Relaxed structures: IrCoGeSi

Films of IrCoGeSi with (100) faces were cut to different thicknesses. Each has the bulk's composition, and bare surfaces. Indices refer to the conventional cell of the ordered crystal (P21). The in-plane lattice was held at the bulk's, and all atoms relaxed.

IrCoGeSi (P21), relaxed in r2SCAN:
{"group": "P2_1", "cell": {"a": 4.592, "b": 4.724, "c": 4.756, "beta": 91.24}, "sites": [["Co", "2a", 0.1101, 0.6367, 0.1271], ["Ge", "2a", 0.3957, 0.3374, 0.8503], ["Ir", "2a", 0.37, 0.8642, 0.6303], ["Si", "2a", 0.0942, 0.1618, 0.3155]]}

The (100) surface of IrCoGeSi (P21), 4.6 Å film, relaxed in r2SCAN:
8
Lattice="4.7214 0 0 0 4.7611 0 0 0 16.6134" pbc="T T F"
Ge 4.282 1.716 6.722
Co 0.443 4.213 7.073
Si 2.826 4.214 7.44
Ir 1.892 1.851 7.556
Ir 4.253 2.753 9.057
Si 0.465 0.39 9.174
Co 2.803 0.391 9.541
Ge 1.921 2.888 9.892

The (100) surface of IrCoGeSi (P21), 4.6 Å film, relaxed in PBEsol:
8
Lattice="4.7049 0 0 0 4.7002 0 0 0 16.6134" pbc="T T F"
Ge 4.265 1.718 6.692
Co 0.454 4.156 7.05
Si 2.815 4.166 7.441
Ir 1.875 1.817 7.568
Ir 4.228 2.728 9.046
Si 0.463 0.379 9.173
Co 2.807 0.389 9.563
Ge 1.912 2.827 9.922

The (100) surface of IrCoGeSi (P21), 9.2 Å film, relaxed in r2SCAN:
16
Lattice="4.7214 0 0 0 4.7611 0 0 0 21.2052" pbc="T T F"
Ge 4.149 0.787 6.411
Ir 1.821 1.623 6.833
Si 3.12 3.298 7.689
Co 0.59 4.028 7.868
Si 0.675 1.401 8.77
Co 3.017 0.44 8.852
Ir 3.983 2.913 9.994
Ge 1.531 3.908 10.108
Ge 3.891 0.617 11.097
Ir 1.622 1.612 11.211
Si 3.036 3.124 12.435
Co 0.656 4.085 12.353
Co 2.95 0.498 13.338
Si 0.759 1.227 13.516
Ir 4.182 2.903 14.372
Ge 1.788 3.738 14.794

The (100) surface of IrCoGeSi (P21), 9.2 Å film, relaxed in PBEsol:
16
Lattice="4.7049 0 0 0 4.7002 0 0 0 21.2052" pbc="T T F"
Ge 4.127 0.789 6.4
Ir 1.798 1.582 6.81
Si 3.102 3.247 7.694
Co 0.6 3.95 7.866
Si 0.675 1.398 8.766
Co 3.029 0.47 8.853
Ir 3.956 2.883 10.008
Ge 1.532 3.865 10.096
Ge 3.884 0.603 11.109
Ir 1.604 1.584 11.197
Si 3.027 3.07 12.439
Co 0.677 3.997 12.352
Co 2.952 0.517 13.339
Si 0.749 1.221 13.511
Ir 4.151 2.885 14.395
Ge 1.775 3.678 14.805

The (100) surface of IrCoGeSi (P21), 13.8 Å film, relaxed in r2SCAN:
24
Lattice="4.7214 0 0 0 4.7611 0 0 0 25.797" pbc="T T F"
Ge 4.175 0.809 6.41
Ir 1.852 1.644 6.822
Si 3.136 3.328 7.698
Co 0.616 4.064 7.863
Si 0.707 1.424 8.761
Co 3.003 0.466 8.877
Ir 4.009 2.916 9.988
Ge 1.541 3.917 10.126
Ge 3.919 0.598 11.098
Ir 1.662 1.628 11.196
Co 0.624 4.003 12.411
Si 3.083 3.109 12.454
Si 0.722 1.337 13.343
Co 2.985 0.444 13.386
Ir 4.023 2.818 14.601
Ge 1.559 3.848 14.699
Ge 3.902 0.529 15.671
Ir 1.648 1.531 15.809
Co 0.642 3.981 16.92
Si 3.068 3.022 17.036
Co 2.977 0.383 17.934
Si 0.775 1.119 18.099
Ir 4.213 2.802 18.975
Ge 1.814 3.637 19.387

The (100) surface of IrCoGeSi (P21), 13.8 Å film, relaxed in PBEsol:
24
Lattice="4.7049 0 0 0 4.7002 0 0 0 25.797" pbc="T T F"
Ge 4.147 0.797 6.399
Ir 1.821 1.591 6.798
Si 3.115 3.258 7.704
Co 0.623 3.969 7.862
Si 0.693 1.41 8.753
Co 3.026 0.485 8.865
Ir 3.979 2.883 10.009
Ge 1.546 3.866 10.108
Ge 3.918 0.575 11.102
Ir 1.641 1.582 11.165
Co 0.653 3.907 12.435
Si 3.068 3.043 12.465
Si 0.716 1.346 13.332
Co 3.006 0.483 13.362
Ir 3.993 2.807 14.632
Ge 1.565 3.815 14.695
Ge 3.898 0.524 15.689
Ir 1.626 1.506 15.788
Co 0.673 3.904 16.932
Si 3.045 2.98 17.044
Co 2.975 0.421 17.935
Si 0.763 1.131 18.093
Ir 4.174 2.799 18.999
Ge 1.794 3.593 19.398

The (100) surface of IrCoGeSi (P21), 18.4 Å film, relaxed in r2SCAN:
32
Lattice="4.7214 0 0 0 4.7611 0 0 0 30.3888" pbc="T T F"
Ge 4.183 0.821 6.414
Ir 1.86 1.656 6.824
Si 3.145 3.338 7.702
Co 0.624 4.075 7.867
Si 0.719 1.435 8.765
Co 3.011 0.477 8.881
Ir 4.018 2.924 9.99
Ge 1.551 3.926 10.128
Ge 3.929 0.606 11.103
Ir 1.676 1.639 11.199
Co 0.637 4.014 12.413
Si 3.092 3.122 12.461
Si 0.731 1.346 13.34
Co 2.987 0.455 13.399
Ir 4.042 2.825 14.602
Ge 1.566 3.861 14.713
Ge 3.927 0.507 15.676
Ir 1.682 1.542 15.787
Si 3.092 3.022 17.049
Co 0.626 3.913 16.989
Si 0.732 1.246 17.928
Co 2.997 0.354 17.975
Ir 4.037 2.729 19.19
Ge 1.569 3.762 19.286
Ge 3.911 0.442 20.261
Ir 1.657 1.444 20.399
Co 0.65 3.891 21.507
Si 3.079 2.933 21.623
Co 2.984 0.293 22.522
Si 0.784 1.03 22.686
Ir 4.221 2.712 23.565
Ge 1.822 3.547 23.975

The (100) surface of IrCoGeSi (P21), 18.4 Å film, relaxed in PBEsol:
32
Lattice="4.7049 0 0 0 4.7002 0 0 0 30.3888" pbc="T T F"
Ge 4.153 0.798 6.391
Ir 1.828 1.593 6.791
Si 3.122 3.258 7.699
Co 0.628 3.97 7.856
Si 0.7 1.409 8.748
Co 3.032 0.485 8.862
Ir 3.987 2.881 10.006
Ge 1.553 3.864 10.103
Ge 3.927 0.572 11.1
Ir 1.652 1.582 11.162
Co 0.666 3.904 12.434
Si 3.076 3.044 12.467
Si 0.719 1.345 13.322
Co 3.012 0.489 13.363
Ir 4.01 2.81 14.634
Ge 1.575 3.817 14.705
Ge 3.927 0.495 15.684
Ir 1.658 1.502 15.755
Co 0.66 3.823 17.026
Si 3.071 2.967 17.067
Si 0.724 1.268 17.922
Co 3.018 0.408 17.954
Ir 4.004 2.73 19.227
Ge 1.574 3.741 19.289
Ge 3.906 0.448 20.286
Ir 1.635 1.431 20.383
Co 0.679 3.827 21.527
Si 3.052 2.903 21.641
Co 2.98 0.342 22.533
Si 0.77 1.054 22.69
Ir 4.18 2.719 23.598
Ge 1.8 3.514 23.997
